Relaxed structures from a DFT study of Gd on Y's site in YOF (R-3m)

They can include metastable forms and reference structures, such as a clean host or a free molecule. Learned potentials proposed many of the starting structures, and made any amorphous part.

A periodic cell (F22GdO22Y21), relaxed in r2SCAN:
66
Lattice="7.5924 -6.5752 0 -7.5924 -2.1917 6.2998 -1.8981 -7.6711 -6.2998" pbc="T T T"
F 0.005 -8.766 -5.617
Y 3.796 -13.148 -4.568
Y -1.9 -9.867 -4.568
Y 1.897 -9.863 -4.566
O 0.001 -10.959 -4.01
O 3.796 -10.956 -4.011
O -1.898 -7.672 -4.018
O 1.898 -7.672 -4.008
O -0.003 -13.151 -2.293
O -5.698 -9.862 -2.294
O -1.899 -9.878 -2.295
O 1.897 -9.864 -2.293
O 5.694 -9.861 -2.293
O -3.81 -6.566 -2.296
O 0.011 -6.565 -2.297
Y -3.801 -10.961 -1.735
Y 0.001 -10.963 -1.736
Y 3.793 -10.954 -1.737
Y -5.699 -7.669 -1.737
Gd -1.899 -7.671 -1.723
Y 1.9 -7.67 -1.734
Y 5.693 -7.671 -1.733
Y 0 -4.381 -1.737
F -5.694 -12.054 -0.687
F -1.899 -12.058 -0.684
F 1.895 -12.057 -0.682
F -7.593 -8.764 -0.683
F -3.807 -8.771 -0.688
F 0.008 -8.77 -0.685
F 3.792 -8.766 -0.687
F -1.902 -5.466 -0.679
F 1.899 -5.478 -0.682
F 0 -2.188 -0.682
F -1.9 -14.246 0.685
F -3.796 -10.956 0.684
F -0.004 -10.956 0.683
F -5.694 -7.672 0.687
F -1.901 -7.671 0.694
F 1.896 -7.671 0.687
F 5.689 -7.673 0.683
F -3.802 -4.383 0.686
F 0 -4.38 0.685
F 3.795 -4.382 0.683
Y -1.899 -12.052 1.733
Y -7.59 -8.765 1.73
Y -3.799 -8.767 1.739
Y 0.001 -8.767 1.739
Y 3.793 -8.766 1.734
Y -5.697 -5.479 1.734
Y -1.901 -5.478 1.737
Y 1.897 -5.479 1.733
O -1.899 -9.862 2.294
O 1.894 -9.864 2.292
O -7.594 -6.572 2.288
O -3.799 -6.574 2.292
O -0.002 -6.573 2.291
O 3.795 -6.575 2.289
O -1.902 -3.288 2.291
O -3.796 -8.765 4.008
O -0.001 -8.766 4.009
O -5.697 -5.479 4.01
O -1.901 -5.48 4.009
Y -3.799 -6.575 4.566
Y -0.002 -6.575 4.564
Y -5.695 -3.287 4.566
F -1.9 -7.672 5.616

A periodic cell (F22GdO22Y21, charge +2), relaxed in r2SCAN:
66
Lattice="7.5924 -6.5752 0 -7.5924 -2.1917 6.2998 -1.8981 -7.6711 -6.2998" pbc="T T T"
F 0.022 -8.742 -5.53
Y 3.958 -13.034 -4.822
Y -1.9 -9.833 -4.553
Y 1.899 -9.838 -4.565
O -0.026 -10.982 -4.043
O 3.854 -10.954 -3.966
O -1.907 -7.621 -3.94
O 1.92 -7.63 -3.95
O 2.875 -13.642 -3.09
O 0.039 -13.193 -2.274
O -1.841 -9.932 -2.275
O -5.701 -9.825 -2.261
O 1.851 -9.808 -2.307
O 5.729 -9.855 -2.212
O 0.009 -6.516 -2.177
Y 0.038 -11.014 -1.727
Y -3.779 -10.939 -1.683
Y 3.738 -10.741 -1.729
Gd -1.745 -7.828 -1.665
Y 5.753 -7.65 -1.732
Y 1.935 -7.608 -1.694
Y 0.09 -4.302 -1.75
Y -5.845 -7.776 -1.418
F -3.061 -6.125 -1.377
F 1.989 -12.075 -0.697
F -5.689 -12.02 -0.663
F -1.877 -12.049 -0.658
F -3.777 -8.705 -0.671
F 3.781 -8.718 -0.665
F 0.077 -2.176 -0.651
F -7.646 -8.81 -0.584
F 0.09 -8.772 -0.624
F 1.93 -5.404 -0.645
F -0.209 -4.481 0.556
F -3.616 -4.366 0.634
F -1.818 -14.193 0.675
F 0.056 -10.966 0.677
F -3.785 -10.931 0.723
F 5.742 -7.651 0.666
F -1.819 -7.554 0.679
F 3.872 -4.35 0.68
F -5.691 -7.676 0.79
F 2.003 -7.594 0.769
Y -5.66 -5.458 1.736
Y 1.857 -5.433 1.725
Y -1.851 -12.019 1.754
Y -7.58 -8.759 1.841
Y -3.756 -8.756 1.787
Y 3.858 -8.818 1.762
Y 0.065 -8.749 1.758
Y -1.897 -5.472 1.842
O 3.838 -6.543 2.201
O 1.968 -9.867 2.276
O -1.845 -9.837 2.295
O -3.78 -6.563 2.315
O -7.557 -6.545 2.309
O 0.022 -6.542 2.318
O -1.869 -3.265 2.355
O 0.056 -8.76 4.007
O -3.752 -8.747 4.042
O -1.885 -5.455 4.05
O -5.653 -5.449 4
Y 0.027 -6.554 4.549
Y -3.787 -6.548 4.581
Y -5.668 -3.289 4.586
F -1.836 -7.652 5.545

A periodic cell (F22GdO22Y21, charge +4), relaxed in r2SCAN:
66
Lattice="7.5924 -6.5752 0 -7.5924 -2.1917 6.2998 -1.8981 -7.6711 -6.2998" pbc="T T T"
F -0.34 -8.577 -5.3
Y 3.598 -13.035 -4.874
Y -1.936 -10.017 -4.586
Y 1.86 -9.823 -4.554
O 1.912 -14.192 -3.979
O 0 -10.997 -4.025
O 3.744 -10.967 -3.998
O 1.916 -7.646 -4.017
O -2.358 -7.419 -3.589
O -3.341 -6.819 -2.745
O -0.018 -13.176 -2.287
O -5.697 -9.883 -2.309
O -1.848 -9.868 -2.309
O 1.9 -9.822 -2.281
O 5.713 -9.843 -2.318
O -0.001 -6.616 -2.327
Y 0.04 -11.002 -1.75
Y -3.808 -10.943 -1.705
Y 3.831 -10.802 -1.718
Y -5.791 -7.769 -1.725
Y 5.729 -7.664 -1.749
Y 1.937 -7.641 -1.724
Y -0.012 -4.386 -1.74
Gd -1.7 -7.785 -1.433
F 2.238 -12.243 -1.006
F -1.903 -12.074 -0.676
F -7.561 -8.794 -0.684
F 3.852 -8.731 -0.691
F -3.797 -8.649 -0.716
F -2.005 -5.534 -0.716
F 1.857 -5.485 -0.716
F 0.035 -2.232 -0.676
F -5.83 -11.954 -0.595
F 0.1 -8.813 -0.591
F 0.135 -11.062 0.59
F 3.713 -4.342 0.596
F -1.911 -14.365 0.717
F -3.792 -10.941 0.674
F 1.944 -7.658 0.718
F -5.728 -7.638 0.683
F 5.796 -7.602 0.716
F -0.057 -4.418 0.689
F -3.837 -4.34 0.675
F -1.859 -7.698 0.808
Y -1.889 -12.073 1.7
Y -3.775 -8.789 1.732
Y 3.809 -8.758 1.736
Y -7.499 -8.666 1.721
Y -5.674 -5.464 1.721
Y 1.863 -5.507 1.721
Y 0.053 -8.78 1.782
Y -1.934 -5.483 1.752
O -1.848 -9.902 2.276
O 1.915 -9.858 2.336
O -7.593 -6.551 2.305
O -3.807 -6.585 2.273
O -0.018 -6.575 2.321
O -1.921 -3.304 2.313
O -3.777 -8.765 3.978
O 0.008 -8.755 4.028
O -5.714 -5.48 3.964
O -1.949 -5.441 4.023
Y -3.85 -6.56 4.52
Y -0.024 -6.552 4.569
Y -5.716 -3.299 4.578
F -1.94 -7.641 5.508

A periodic cell (F22GdO22Y21, charge -2), relaxed in r2SCAN:
66
Lattice="7.5924 -6.5752 0 -7.5924 -2.1917 6.2998 -1.8981 -7.6711 -6.2998" pbc="T T T"
F 0.004 -8.775 -5.615
Y 3.836 -13.134 -4.577
Y -1.899 -9.89 -4.572
Y 1.877 -9.888 -4.576
O -0.002 -10.961 -4.002
O 3.797 -10.946 -4.007
O -1.88 -7.684 -4.007
O 1.898 -7.683 -4.009
O -1.894 -9.868 -2.284
O 1.908 -9.862 -2.292
O 5.696 -9.89 -2.277
O -3.801 -6.57 -2.289
O 0.018 -6.572 -2.278
O 0.004 -13.032 -2.223
O -5.582 -9.936 -2.225
Y -5.795 -7.738 -1.803
Y -3.759 -11.008 -1.726
Y 3.785 -10.977 -1.723
Y 0.004 -10.926 -1.714
Gd -1.916 -7.674 -1.707
Y 1.9 -7.674 -1.738
Y 5.654 -7.702 -1.709
Y 0.024 -4.37 -1.71
F -5.691 -12.072 -0.664
F -1.906 -12.062 -0.657
F 1.91 -12.052 -0.669
F -3.79 -8.769 -0.659
F 0.013 -8.757 -0.658
F 3.776 -8.783 -0.67
F -1.894 -5.481 -0.675
F 1.902 -5.487 -0.665
F 0.005 -2.215 -0.672
F -7.596 -8.778 -0.599
F 1.903 -7.676 0.616
F -1.877 -14.248 0.685
F -3.798 -10.966 0.694
F -0.017 -10.975 0.687
F -5.702 -7.699 0.681
F -1.908 -7.683 0.705
F 5.709 -7.69 0.68
F -3.79 -4.398 0.673
F -0.001 -4.383 0.678
F 3.796 -4.375 0.689
Y -1.888 -12.047 1.738
Y -3.777 -8.782 1.732
Y -5.696 -5.532 1.73
Y -1.937 -5.455 1.745
Y -7.587 -8.78 1.753
Y 0.1 -8.716 1.822
Y 3.7 -8.717 1.817
Y 1.899 -5.6 1.816
O 1.896 -9.999 2.24
O -0.107 -6.516 2.243
O 3.908 -6.518 2.238
O -1.908 -9.878 2.303
O -7.602 -6.59 2.305
O -3.804 -6.603 2.3
O -1.894 -3.284 2.298
O -3.813 -8.771 4.016
O -5.689 -5.494 4.017
O -1.904 -5.505 4.019
O -0.111 -8.842 4.077
Y 0.098 -6.643 4.5
Y -5.692 -3.183 4.5
Y -3.795 -6.569 4.587
F -1.914 -7.674 5.636

A periodic cell (F22GdO22Y21, charge -1, atomic moments summing to 0.6 μB), relaxed in r2SCAN:
66
Lattice="7.5924 -6.5752 0 -7.5924 -2.1917 6.2998 -1.8981 -7.6711 -6.2998" pbc="T T T"
F 0.005 -8.769 -5.632
Y -1.901 -9.892 -4.582
Y 1.873 -9.843 -4.573
Y 3.844 -13.116 -4.532
O -1.903 -7.751 -4.062
O -0.004 -10.97 -4.015
O 3.727 -10.915 -4.047
O 1.897 -7.663 -4.018
O -0.014 -13.15 -2.299
O -5.699 -9.872 -2.296
O -1.899 -9.877 -2.301
O 1.894 -9.871 -2.296
O 5.694 -9.782 -2.267
O -3.884 -6.607 -2.269
O 0.081 -6.604 -2.27
Y 3.844 -10.987 -1.783
Gd -1.901 -7.608 -1.778
Y -0.053 -4.411 -1.783
Y -3.79 -10.952 -1.73
Y -0.001 -10.954 -1.733
Y -5.726 -7.683 -1.731
Y 1.921 -7.689 -1.739
Y 5.694 -7.643 -1.731
F -5.693 -12.053 -0.694
F -1.901 -12.054 -0.685
F 1.884 -12.047 -0.681
F -7.607 -8.771 -0.682
F -3.803 -8.776 -0.687
F 0.001 -8.771 -0.682
F 3.79 -8.769 -0.684
F 1.905 -5.474 -0.682
F 0.004 -2.187 -0.687
F -1.904 -5.467 -0.638
F -1.899 -14.241 0.633
F -3.795 -10.953 0.672
F -0.008 -10.948 0.678
F -5.692 -7.675 0.675
F -1.902 -7.67 0.684
F 1.894 -7.672 0.68
F 5.679 -7.676 0.675
F -3.793 -4.377 0.675
F -0.002 -4.395 0.67
F 3.791 -4.385 0.674
Y -3.801 -8.774 1.724
Y -0.012 -8.776 1.722
Y 3.798 -8.758 1.725
Y -5.674 -5.465 1.72
Y -1.9 -5.481 1.737
Y 1.906 -5.482 1.719
Y -1.901 -12.112 1.767
Y -7.646 -8.732 1.767
O -1.903 -9.86 2.286
O 1.894 -9.852 2.286
O -3.791 -6.575 2.289
O -0.004 -6.576 2.281
O 3.79 -6.576 2.283
O -7.528 -6.53 2.252
O -1.908 -3.293 2.29
O -3.794 -8.756 4.003
O 0.003 -8.76 4
O -5.695 -5.476 4.005
O -1.9 -5.478 4.008
Y -3.81 -6.571 4.569
Y -0.005 -6.57 4.555
Y -5.702 -3.294 4.564
F -1.899 -7.658 5.62

A periodic cell (F22GdO22Y21, charge +3, atomic moments summing to 0.9 μB), relaxed in r2SCAN:
66
Lattice="7.5924 -6.5752 0 -7.5924 -2.1917 6.2998 -1.8981 -7.6711 -6.2998" pbc="T T T"
F -0.023 -8.744 -5.571
Y 3.994 -12.993 -4.891
Y -1.938 -9.811 -4.554
Y 1.873 -9.85 -4.584
O -0.057 -10.935 -4.051
O 3.823 -10.974 -3.996
O 1.915 -7.679 -3.993
O -1.953 -7.6 -3.954
O 2.393 -13.99 -3.549
O 3.353 -13.42 -2.717
O 0.053 -13.216 -2.377
O -1.855 -9.888 -2.26
O 1.859 -9.853 -2.315
O -5.737 -9.846 -2.296
O 5.666 -9.808 -2.285
O 0.027 -6.573 -2.261
Y 0.025 -11.008 -1.759
Y 1.935 -7.637 -1.757
Y 5.709 -7.645 -1.752
Y -0.046 -4.363 -1.759
Y -3.785 -10.971 -1.723
Y 3.762 -10.787 -1.737
Gd -1.75 -7.775 -1.652
Y -5.907 -7.82 -1.413
F -2.234 -5.633 -0.953
F 2.021 -12.151 -0.744
F -5.716 -12.088 -0.658
F -1.883 -12.073 -0.744
F 3.737 -8.769 -0.679
F -3.826 -8.64 -0.712
F 1.859 -5.479 -0.68
F -7.685 -8.817 -0.619
F 0.133 -8.687 -0.596
F -0.051 -2.15 -0.633
F -1.824 -14.18 0.609
F 0.035 -10.982 0.618
F -0.137 -4.421 0.603
F -3.787 -10.935 0.659
F -1.887 -7.664 0.693
F 5.556 -7.568 0.729
F 3.797 -4.53 0.739
F -3.774 -4.364 0.681
F -5.753 -7.702 0.787
F 2.266 -7.454 1.016
Y 1.721 -5.356 1.641
Y -1.875 -12.006 1.715
Y -5.729 -5.488 1.75
Y -1.958 -5.498 1.74
Y -3.778 -2.349 1.744
Y -7.593 -8.775 1.81
Y -3.77 -8.769 1.752
Y 0.022 -8.771 1.756
O -0.039 -6.553 2.241
O 1.9 -9.898 2.283
O -1.863 -9.845 2.276
O -7.629 -6.566 2.299
O -3.837 -6.574 2.286
O -1.876 -3.286 2.31
O -3.778 -8.756 4.009
O 0.015 -8.755 3.996
O -5.748 -5.485 4.02
O -1.932 -5.464 3.981
Y -3.84 -6.562 4.54
Y -0.015 -6.551 4.476
Y -5.737 -3.324 4.583
F -1.862 -7.62 5.508

A periodic cell (F22GdO22Y21, charge +3, atomic moments summing to 0.9 μB), relaxed in r2SCAN:
66
Lattice="7.5924 -6.5752 0 -7.5924 -2.1917 6.2998 -1.8981 -7.6711 -6.2998" pbc="T T T"
F -0.36 -8.568 -5.276
Y 3.575 -13.013 -4.894
Y 1.857 -9.814 -4.546
O 1.927 -14.179 -3.973
O 0.001 -11.003 -4.033
O 3.742 -10.974 -3.995
O 1.922 -7.636 -4.032
O -2.365 -7.411 -3.59
O -3.335 -6.827 -2.745
O -0.023 -13.186 -2.272
O -5.695 -9.883 -2.299
O -1.845 -9.863 -2.312
O 1.899 -9.817 -2.275
O 5.713 -9.849 -2.305
O -0.015 -6.63 -2.333
Y 0.043 -11.011 -1.759
Y 5.734 -7.666 -1.765
Y -0.008 -4.385 -1.752
Y -3.811 -10.955 -1.713
Y 3.827 -10.772 -1.709
Y -5.819 -7.78 -1.716
Y 1.943 -7.639 -1.735
Gd -1.677 -7.808 -1.411
F 2.258 -12.253 -1.031
F -1.902 -12.075 -0.669
F -7.566 -8.808 -0.669
F 3.858 -8.719 -0.674
F -3.794 -8.638 -0.723
F -2.022 -5.549 -0.726
F 1.849 -5.494 -0.715
F 0.036 -2.235 -0.668
F -5.841 -11.942 -0.58
F 0.112 -8.82 -0.579
F 0.146 -11.074 0.575
F 3.702 -4.335 0.583
F -1.914 -14.376 0.723
F -3.792 -10.939 0.668
F 1.951 -7.65 0.717
F -5.723 -7.625 0.668
F 5.812 -7.588 0.727
F -0.064 -4.43 0.672
F -3.839 -4.337 0.666
F -1.853 -7.693 0.806
Y -1.885 -12.059 1.709
Y -3.764 -8.784 1.745
Y 3.804 -8.76 1.749
Y -7.469 -8.656 1.712
Y -5.673 -5.457 1.74
Y 1.856 -5.509 1.731
Y -0.033 -2.376 1.704
Y 0.056 -8.774 1.798
Y -1.94 -5.482 1.766
O -1.84 -9.901 2.26
O 1.918 -9.855 2.322
O -7.595 -6.551 2.295
O -3.809 -6.583 2.261
O -0.022 -6.567 2.313
O -1.921 -3.299 2.301
O -3.773 -8.772 3.987
O 0.01 -8.756 4.04
O -5.716 -5.483 3.978
O -1.957 -5.441 4.038
Y -3.853 -6.565 4.504
Y -0.034 -6.556 4.556
Y -5.717 -3.306 4.56
F -1.945 -7.645 5.51

A periodic cell (F22GdO22Y21, charge +2), relaxed in r2SCAN:
66
Lattice="7.5924 -6.5752 0 -7.5924 -2.1917 6.2998 -1.8981 -7.6711 -6.2998" pbc="T T T"
F -0.357 -8.56 -5.316
Y 3.615 -13.041 -4.829
Y -1.954 -9.97 -4.55
Y 1.861 -9.819 -4.549
O -0.01 -10.977 -4.032
O 3.747 -10.945 -4.029
O 1.904 -7.644 -4.027
O -2.352 -7.419 -3.636
O -3.369 -6.806 -2.673
O -0.004 -13.178 -2.278
O -5.69 -9.887 -2.317
O -1.85 -9.887 -2.283
O 5.718 -9.855 -2.307
O 1.91 -9.844 -2.276
O 0.018 -6.614 -2.297
Y 0.04 -11.006 -1.757
Y 3.851 -10.855 -1.759
Y -5.753 -7.767 -1.761
Y 5.725 -7.674 -1.758
Y -3.807 -10.954 -1.71
Y 1.94 -7.659 -1.729
Y 0.003 -4.383 -1.732
Gd -1.72 -7.776 -1.472
F 2.249 -12.256 -0.986
F -1.9 -12.079 -0.666
F -7.541 -8.799 -0.694
F 3.847 -8.764 -0.698
F -3.808 -8.667 -0.68
F -1.975 -5.518 -0.677
F 1.867 -5.483 -0.695
F 0.038 -2.223 -0.677
F -5.837 -11.937 -0.585
F 0.091 -8.825 -0.596
F 0.142 -11.077 0.581
F 3.722 -4.331 0.599
F -1.895 -14.349 0.682
F -3.793 -10.934 0.662
F 1.932 -7.663 0.696
F -5.745 -7.633 0.691
F 5.77 -7.621 0.679
F -3.838 -4.351 0.674
F -0.051 -4.387 0.695
F -1.863 -7.69 0.786
Y -1.889 -12.061 1.705
Y -3.783 -8.782 1.74
Y 3.795 -8.762 1.726
Y -5.673 -5.47 1.74
Y 1.86 -5.492 1.724
Y 0.04 -8.767 1.779
Y -7.531 -8.664 1.751
Y -1.931 -5.476 1.761
O -1.85 -9.899 2.258
O 1.904 -9.857 2.317
O -3.802 -6.585 2.272
O -0.018 -6.565 2.307
O -7.597 -6.547 2.311
O 3.79 -6.526 2.286
O -1.924 -3.295 2.303
O -3.777 -8.775 3.993
O 0.003 -8.755 4.03
O -5.701 -5.481 3.983
O -1.947 -5.444 4.042
Y -3.837 -6.573 4.523
Y -0.014 -6.559 4.562
Y -5.715 -3.292 4.558
F -1.935 -7.649 5.533

A periodic cell (F22GdO22Y21, charge -2), relaxed in r2SCAN:
66
Lattice="7.5924 -6.5752 0 -7.5924 -2.1917 6.2998 -1.8981 -7.6711 -6.2998" pbc="T T T"
F 0.008 -8.774 -5.637
Y -1.9 -9.912 -4.581
Y 1.859 -9.827 -4.567
Y 3.892 -13.09 -4.492
O 3.687 -10.89 -4.069
O -1.902 -7.802 -4.081
O -0.002 -10.98 -4.013
O 1.904 -7.658 -4.012
O -0.019 -13.147 -2.293
O -5.695 -9.882 -2.285
O -1.895 -9.886 -2.298
O 1.891 -9.877 -2.291
O 5.695 -9.733 -2.233
O -3.926 -6.631 -2.238
O 0.125 -6.626 -2.236
Y 3.89 -11.014 -1.81
Gd -1.899 -7.561 -1.803
Y -0.099 -4.437 -1.81
Y -3.778 -10.944 -1.718
Y 0.002 -10.948 -1.723
Y -5.742 -7.694 -1.72
Y 1.938 -7.706 -1.736
Y 5.695 -7.626 -1.721
F -5.692 -12.057 -0.688
F -1.9 -12.058 -0.675
F 1.876 -12.044 -0.669
F -7.614 -8.775 -0.678
F -3.794 -8.781 -0.68
F 0 -8.774 -0.672
F 3.787 -8.764 -0.667
F 1.917 -5.47 -0.668
F 0.014 -2.185 -0.679
F -1.905 -5.471 -0.6
F -1.894 -14.242 0.607
F -3.799 -10.947 0.667
F -0.008 -10.937 0.68
F -5.682 -7.677 0.672
F -1.898 -7.668 0.691
F 1.891 -7.672 0.685
F 5.675 -7.681 0.676
F -3.783 -4.376 0.678
F -0.004 -4.407 0.672
F 3.789 -4.39 0.675
Y -3.802 -8.781 1.723
Y -0.02 -8.786 1.72
Y 3.804 -8.753 1.729
Y -5.654 -5.456 1.719
Y -1.898 -5.485 1.75
Y 1.917 -5.487 1.718
Y -1.899 -12.162 1.807
Y -7.69 -8.704 1.808
O -7.484 -6.503 2.231
O -1.906 -9.853 2.292
O 1.897 -9.844 2.287
O -3.782 -6.578 2.295
O -0.004 -6.578 2.285
O 3.783 -6.583 2.291
O -1.911 -3.298 2.296
O 0.008 -8.758 4.003
O -3.792 -8.747 4.012
O -5.687 -5.473 4.008
O -1.897 -5.477 4.018
Y -3.819 -6.569 4.581
Y -0.003 -6.569 4.554
Y -5.705 -3.302 4.57
F -1.893 -7.649 5.627

A periodic cell (F44GdO44Y43), relaxed in r2SCAN:
132
Lattice="-1.8981 -1.0959 12.5995 -11.3886 2.1917 -6.2998 3.7962 -10.9587 -6.2998" pbc="T T T"
O -7.591 -8.769 -10.317
O -5.681 -7.661 -8.596
O -7.592 -4.382 -8.593
Gd -7.592 -8.767 -8.022
Y -3.793 -8.766 -8.033
Y -5.693 -5.477 -8.037
F -1.897 -9.863 -6.984
F -7.595 -6.563 -6.978
F -3.795 -6.574 -6.984
F -9.49 -3.286 -6.985
F -7.594 -8.768 -5.606
F -3.795 -8.766 -5.615
F 0 -8.766 -5.616
F -9.493 -5.478 -5.615
F -5.693 -5.478 -5.615
F -1.898 -5.479 -5.616
F -7.592 -2.192 -5.616
F -9.49 1.095 -5.617
Y -5.693 -9.863 -4.565
Y -1.898 -9.863 -4.565
Y 1.899 -9.861 -4.567
Y -7.593 -6.574 -4.563
Y -3.796 -6.575 -4.565
Y 0 -6.575 -4.566
Y -9.491 -3.288 -4.565
Y -5.694 -3.287 -4.565
Y -7.592 0 -4.565
O -5.694 -7.671 -4.008
O -1.898 -7.671 -4.008
O 1.898 -7.669 -4.01
O -7.592 -4.383 -4.008
O -3.796 -4.383 -4.008
O -9.489 -1.097 -4.009
O -5.694 -1.096 -4.008
O -5.694 -9.863 -2.292
O -1.9 -9.862 -2.293
O 1.886 -9.854 -2.296
O -7.592 -6.575 -2.291
O -3.796 -6.575 -2.292
O -0.001 -6.574 -2.293
O -9.49 -3.29 -2.292
O -5.694 -3.288 -2.292
O -1.898 -3.288 -2.292
O -11.388 -0.016 -2.294
O -7.591 0 -2.292
O -3.796 0 -2.292
Y -9.49 -7.671 -1.736
Y -5.694 -7.671 -1.736
Y -1.899 -7.67 -1.736
Y 1.897 -7.667 -1.737
Y -7.592 -4.384 -1.735
Y -3.796 -4.383 -1.735
Y 0 -4.383 -1.736
Y -9.489 -1.1 -1.735
Y -5.694 -1.096 -1.735
Y -1.898 -1.096 -1.736
F -7.592 -8.767 -0.686
F -3.796 -8.767 -0.685
F -0.002 -8.765 -0.684
F -9.49 -5.479 -0.685
F -5.694 -5.479 -0.685
F -1.899 -5.479 -0.685
F -7.591 -2.192 -0.685
F -3.796 -2.192 -0.685
F 0 -2.192 -0.686
F -9.481 1.092 -0.685
F -0.002 -10.958 0.684
F -9.489 -7.67 0.683
F -5.692 -7.67 0.683
F -1.899 -7.671 0.684
F -7.592 -4.383 0.683
F -3.796 -4.383 0.684
F 0 -4.385 0.683
F -9.49 -1.097 0.684
F -5.694 -1.096 0.684
F -1.898 -1.097 0.683
Y -7.589 -8.765 1.73
Y -3.796 -8.767 1.734
Y -0.001 -8.767 1.735
Y -9.49 -5.479 1.734
Y -5.694 -5.479 1.734
Y -1.898 -5.48 1.734
Y -11.389 -2.192 1.735
Y -7.592 -2.192 1.734
Y -3.797 -2.192 1.734
Y 0 -2.197 1.732
O -5.693 -9.863 2.292
O -1.898 -9.863 2.292
O 1.897 -9.863 2.292
O -7.592 -6.574 2.289
O -3.796 -6.575 2.291
O -0.001 -6.575 2.292
O -9.49 -3.287 2.291
O -5.694 -3.287 2.291
O -1.9 -3.289 2.292
O -11.389 -0.001 2.292
O -7.592 0 2.291
O -3.796 0 2.29
O -3.795 -8.766 4.008
O 0 -8.767 4.008
O -5.693 -5.479 4.007
O -1.898 -5.481 4.007
O -11.389 -2.192 4.007
O -7.593 -2.191 4.007
O -3.798 -2.192 4.007
Y -1.898 -9.863 4.564
Y -3.796 -6.575 4.564
Y 0 -6.576 4.564
Y -9.491 -3.287 4.564
Y -5.695 -3.287 4.564
Y -1.901 -3.291 4.566
Y -11.389 0 4.564
Y -7.593 0 4.564
Y -3.8 0.001 4.563
F 0 -10.959 5.614
F -1.898 -7.671 5.615
F -7.592 -4.383 5.615
F -3.798 -4.384 5.615
F -0.001 -4.386 5.616
F -9.49 -1.096 5.615
F -5.695 -1.096 5.615
F -1.908 -1.101 5.613
F 0 -6.575 6.984
F -5.695 -3.287 6.984
F -1.899 -3.289 6.984
F -7.592 0 6.983
Y -3.797 -4.384 8.034
Y -5.695 -1.096 8.034
Y -1.9 -1.097 8.034
O -1.898 -5.479 8.591
O -3.797 -2.192 8.591
O -1.898 -1.096 10.307

A periodic cell (F44GdO44Y43, charge +2), relaxed in r2SCAN:
132
Lattice="-1.8981 -1.0959 12.5995 -11.3886 2.1917 -6.2998 3.7962 -10.9587 -6.2998" pbc="T T T"
O -7.605 -8.726 -10.304
O -5.683 -7.681 -8.575
O -7.601 -4.36 -8.572
Y -5.695 -5.485 -8.073
Gd -7.51 -8.886 -8.039
Y -3.782 -8.777 -8.039
F -8.022 -6.794 -7.286
F -1.92 -9.867 -6.968
F -3.8 -6.572 -6.979
F -9.535 -3.271 -7.011
F -5.878 -5.595 -5.748
F -7.559 -8.763 -5.613
F -3.815 -8.785 -5.614
F 0.008 -8.82 -5.62
F -1.897 -5.501 -5.616
F -9.479 -5.434 -5.617
F -7.614 -2.203 -5.629
F -9.53 1.089 -5.611
Y 2.033 -9.786 -4.854
Y -5.721 -9.872 -4.56
Y -7.618 -6.586 -4.559
Y -3.829 -6.589 -4.586
Y -0.02 -6.568 -4.584
Y -9.491 -3.285 -4.551
Y -5.731 -3.289 -4.571
Y -7.611 -0.01 -4.559
Y -1.968 -9.807 -4.55
O -3.862 -4.422 -4.054
O -5.705 -7.676 -4.004
O -1.919 -7.677 -4.017
O 1.925 -7.723 -3.973
O -7.598 -4.391 -4.002
O -9.504 -1.098 -4.008
O -5.728 -1.117 -3.99
O 1.248 -10.32 -2.879
O -5.724 -9.876 -2.299
O -1.933 -9.901 -2.273
O -7.603 -6.581 -2.318
O -3.8 -6.593 -2.299
O -0.054 -6.549 -2.312
O -9.474 -3.286 -2.274
O -5.705 -3.293 -2.288
O -1.947 -3.308 -2.324
O -11.402 -0.071 -2.302
O -7.601 -0.01 -2.285
O -3.823 -0.011 -2.278
Y -9.482 -7.667 -1.793
Y -3.828 -4.402 -1.753
Y -0.047 -4.352 -1.753
Y -1.924 -1.125 -1.769
Y -5.707 -7.682 -1.744
Y -1.932 -7.669 -1.738
Y 1.84 -7.505 -1.73
Y -7.589 -4.394 -1.732
Y -9.477 -1.13 -1.726
Y -5.703 -1.106 -1.723
F 0.154 -8.867 -0.753
F -7.598 -8.777 -0.697
F -3.813 -8.778 -0.691
F -9.495 -5.474 -0.695
F -5.705 -5.499 -0.696
F -1.923 -5.483 -0.681
F -3.813 -2.217 -0.672
F -0.057 -2.192 -0.689
F -9.502 1.068 -0.709
F -7.515 -2.153 -0.619
F -1.84 -7.714 0.632
F -9.457 -7.645 0.608
F -0.083 -10.992 0.747
F -5.703 -7.684 0.682
F -7.6 -4.383 0.685
F -3.809 -4.388 0.692
F -0.011 -4.378 0.681
F -9.498 -1.101 0.677
F -1.945 -1.064 0.68
F -5.487 -0.979 0.857
Y -7.565 -8.773 1.724
Y -3.807 -8.783 1.719
Y -0.007 -8.757 1.744
Y -9.48 -5.452 1.732
Y -5.7 -5.503 1.709
Y -1.893 -5.504 1.724
Y -3.779 -2.288 1.746
Y -11.404 -2.193 1.727
Y -7.602 -2.195 1.748
Y -0.007 -2.215 1.72
O -5.706 -9.874 2.289
O -1.916 -9.865 2.29
O 1.879 -9.874 2.253
O -7.615 -6.588 2.271
O -3.784 -6.595 2.264
O 0.001 -6.572 2.297
O -9.502 -3.279 2.287
O -5.702 -3.309 2.28
O -1.907 -3.307 2.288
O -11.411 -0.009 2.279
O -7.608 0.003 2.285
O -3.596 0.099 2.463
O -3.81 -8.775 3.998
O -0.005 -8.763 3.994
O -5.712 -5.517 3.978
O -1.909 -5.49 4.009
O -11.416 -2.19 4.006
O -7.611 -2.201 4.003
O -3.849 -2.213 4.028
Y -1.923 -9.856 4.536
Y -3.804 -6.595 4.551
Y 0 -6.581 4.571
Y -9.506 -3.266 4.567
Y -5.742 -3.35 4.56
Y -1.918 -3.328 4.566
Y -11.417 -0.004 4.562
Y -7.663 -0.012 4.57
Y -4.026 -0.135 4.817
F 0.004 -10.957 5.508
F -1.905 -7.7 5.613
F -7.586 -4.408 5.617
F -3.83 -4.412 5.599
F -0.016 -4.412 5.628
F -9.517 -1.097 5.618
F -1.932 -0.945 5.588
F -5.818 -1.171 5.67
F -1.931 -3.244 6.934
F -0.014 -6.617 7.006
F -5.713 -3.304 6.999
F -7.62 -0.007 6.998
Y -3.837 -4.401 8.005
Y -1.909 -1.116 8.04
Y -5.746 -1.124 8.082
O -1.919 -5.47 8.565
O -3.818 -2.211 8.585
O -1.912 -1.105 10.294
